Relaxed structures: YPt2Sn

The outermost plane of Pt on both faces of a (10-10) film of YPt2Sn was replaced by Ni, Pd or Au. The film has 24 atoms in its cell. They relaxed, at the in-plane lattice that an earlier step gave it.

A (10-10) film of YPt2Sn, about 12 Å thick, relaxed in PBEsol:
24
Lattice="4.5107 0 0 0 8.9567 0 0 0 23.4204" pbc="T T F"
Pt 0 5.393 6.687
Pt 0 8.042 6.687
Y 0 2.239 6.779
Sn 2.255 4.485 7.68
Sn 2.255 8.95 7.68
Pt 0 0.82 9.144
Pt 0 3.659 9.144
Y 0 6.718 9.147
Y 2.255 2.239 10.423
Pt 2.255 5.229 10.353
Pt 2.255 8.206 10.353
Sn 0 0 11.71
Sn 0 4.478 11.71
Y 2.255 6.718 12.997
Pt 2.255 0.751 13.068
Pt 2.255 3.728 13.068
Y 0 2.239 14.274
Pt 0 5.298 14.276
Pt 0 8.137 14.276
Sn 2.255 0.006 15.741
Sn 2.255 4.472 15.741
Y 0 6.718 16.641
Pt 0 0.915 16.733
Pt 0 3.563 16.733

A (10-10) film of YPt2Sn, about 12 Å thick, relaxed in r2SCAN:
24
Lattice="4.5107 0 0 0 8.9567 0 0 0 23.4204" pbc="T T F"
Pt 0 5.384 6.619
Pt 0 8.051 6.619
Y 0 2.239 6.722
Sn 2.255 0.006 7.633
Sn 2.255 4.472 7.633
Pt 0 0.817 9.126
Pt 0 3.661 9.126
Y 0 6.718 9.101
Pt 2.255 5.224 10.328
Pt 2.255 8.211 10.328
Y 2.255 2.239 10.42
Sn 0 0 11.71
Sn 0 4.478 11.71
Y 2.255 6.718 13
Pt 2.255 0.746 13.092
Pt 2.255 3.733 13.092
Y 0 2.239 14.319
Pt 0 5.296 14.294
Pt 0 8.139 14.294
Sn 2.255 4.485 15.788
Sn 2.255 8.951 15.788
Y 0 6.718 16.698
Pt 0 0.906 16.801
Pt 0 3.573 16.801

A (10-10) film of YPt2Sn, about 12 Å thick, with Ni for the outermost Pt, relaxed in PBEsol:
24
Lattice="4.5107 0 0 0 8.9567 0 0 0 23.0481" pbc="T T F"
Y 0 2.239 6.66
Ni 0 5.514 6.737
Ni 0 7.921 6.737
Sn 2.255 4.701 7.463
Sn 2.255 8.734 7.463
Pt 0 0.773 8.901
Pt 0 3.706 8.901
Y 0 6.718 9.066
Y 2.255 2.239 10.17
Pt 2.255 5.228 10.209
Pt 2.255 8.207 10.209
Sn 0 0 11.524
Sn 0 4.478 11.524
Pt 2.255 0.75 12.839
Pt 2.255 3.728 12.839
Y 2.255 6.718 12.878
Y 0 2.239 13.982
Pt 0 5.251 14.147
Pt 0 8.184 14.147
Sn 2.255 0.223 15.585
Sn 2.255 4.256 15.585
Ni 0 1.036 16.311
Ni 0 3.442 16.311
Y 0 6.718 16.388

A (10-10) film of YPt2Sn, about 12 Å thick, with Ni for the outermost Pt, relaxed in r2SCAN:
24
Lattice="4.5107 0 0 0 8.9567 0 0 0 23.0481" pbc="T T F"
Y 0 2.239 6.606
Ni 0 5.518 6.671
Ni 0 7.917 6.671
Sn 2.255 4.663 7.404
Sn 2.255 8.772 7.404
Pt 0 0.767 8.877
Pt 0 3.711 8.877
Y 0 6.718 9.02
Y 2.255 2.239 10.168
Pt 2.255 5.22 10.185
Pt 2.255 8.215 10.185
Sn 0 0 11.524
Sn 0 4.478 11.524
Pt 2.255 0.742 12.863
Pt 2.255 3.736 12.863
Y 2.255 6.718 12.88
Y 0 2.239 14.028
Pt 0 5.246 14.171
Pt 0 8.189 14.171
Sn 2.255 0.185 15.644
Sn 2.255 4.294 15.644
Ni 0 1.039 16.377
Ni 0 3.439 16.377
Y 0 6.718 16.442

A (10-10) film of YPt2Sn, about 12 Å thick, with Pd for the outermost Pt, relaxed in PBEsol:
24
Lattice="4.5107 0 0 0 8.9567 0 0 0 23.0481" pbc="T T F"
Pd 0 5.348 6.477
Pd 0 8.087 6.477
Y 0 2.239 6.619
Sn 2.255 4.515 7.503
Sn 2.255 8.92 7.503
Pt 0 0.796 8.944
Pt 0 3.682 8.944
Y 0 6.718 8.969
Y 2.255 2.239 10.234
Pt 2.255 5.237 10.175
Pt 2.255 8.198 10.175
Sn 0 0 11.524
Sn 0 4.478 11.524
Y 2.255 6.718 12.814
Pt 2.255 0.759 12.873
Pt 2.255 3.719 12.873
Y 0 2.239 14.079
Pt 0 5.275 14.104
Pt 0 8.16 14.104
Sn 2.255 0.037 15.545
Sn 2.255 4.442 15.545
Y 0 6.718 16.429
Pd 0 0.87 16.571
Pd 0 3.609 16.571

A (10-10) film of YPt2Sn, about 12 Å thick, with Pd for the outermost Pt, relaxed in r2SCAN:
24
Lattice="4.5107 0 0 0 8.9567 0 0 0 23.0481" pbc="T T F"
Pd 0 5.344 6.401
Pd 0 8.091 6.401
Y 0 2.239 6.565
Sn 2.255 4.501 7.46
Sn 2.255 8.934 7.46
Pt 0 0.791 8.921
Pt 0 3.687 8.921
Y 0 6.718 8.929
Y 2.255 2.239 10.226
Pt 2.255 5.235 10.155
Pt 2.255 8.2 10.155
Sn 0 0 11.524
Sn 0 4.478 11.524
Y 2.255 6.718 12.822
Pt 2.255 0.757 12.893
Pt 2.255 3.722 12.893
Y 0 2.239 14.119
Pt 0 5.269 14.127
Pt 0 8.166 14.127
Sn 2.255 0.022 15.588
Sn 2.255 4.456 15.588
Y 0 6.718 16.484
Pd 0 0.866 16.647
Pd 0 3.613 16.647

A (10-10) film of YPt2Sn, about 12 Å thick, with Au for the outermost Pt, relaxed in PBEsol:
24
Lattice="4.5107 0 0 0 8.9567 0 0 0 23.0481" pbc="T T F"
Au 0 5.384 6.299
Au 0 8.051 6.299
Y 0 2.239 6.559
Sn 2.255 0.18 7.497
Sn 2.255 4.299 7.497
Y 0 6.718 8.928
Pt 0 0.812 8.983
Pt 0 3.666 8.983
Pt 2.255 5.251 10.131
Pt 2.255 8.184 10.131
Y 2.255 2.239 10.294
Sn 0 0 11.524
Sn 0 4.478 11.524
Y 2.255 6.718 12.754
Pt 2.255 0.773 12.917
Pt 2.255 3.706 12.917
Y 0 2.239 14.121
Pt 0 5.29 14.065
Pt 0 8.145 14.065
Sn 2.255 4.658 15.551
Sn 2.255 8.777 15.551
Y 0 6.718 16.489
Au 0 0.906 16.749
Au 0 3.573 16.749

A (10-10) film of YPt2Sn, about 12 Å thick, with Au for the outermost Pt, relaxed in r2SCAN:
24
Lattice="4.5107 0 0 0 8.9567 0 0 0 23.0481" pbc="T T F"
Au 0 5.379 6.205
Au 0 8.056 6.205
Y 0 2.239 6.509
Sn 2.255 0.184 7.459
Sn 2.255 4.295 7.459
Y 0 6.718 8.876
Pt 0 0.805 8.965
Pt 0 3.673 8.965
Pt 2.255 5.254 10.111
Pt 2.255 8.181 10.111
Y 2.255 2.239 10.284
Sn 0 0 11.524
Sn 0 4.478 11.524
Y 2.255 6.718 12.764
Pt 2.255 0.775 12.937
Pt 2.255 3.703 12.937
Pt 0 5.283 14.083
Pt 0 8.152 14.083
Y 0 2.239 14.172
Sn 2.255 4.662 15.589
Sn 2.255 8.773 15.589
Y 0 6.718 16.54
Au 0 0.901 16.843
Au 0 3.577 16.843
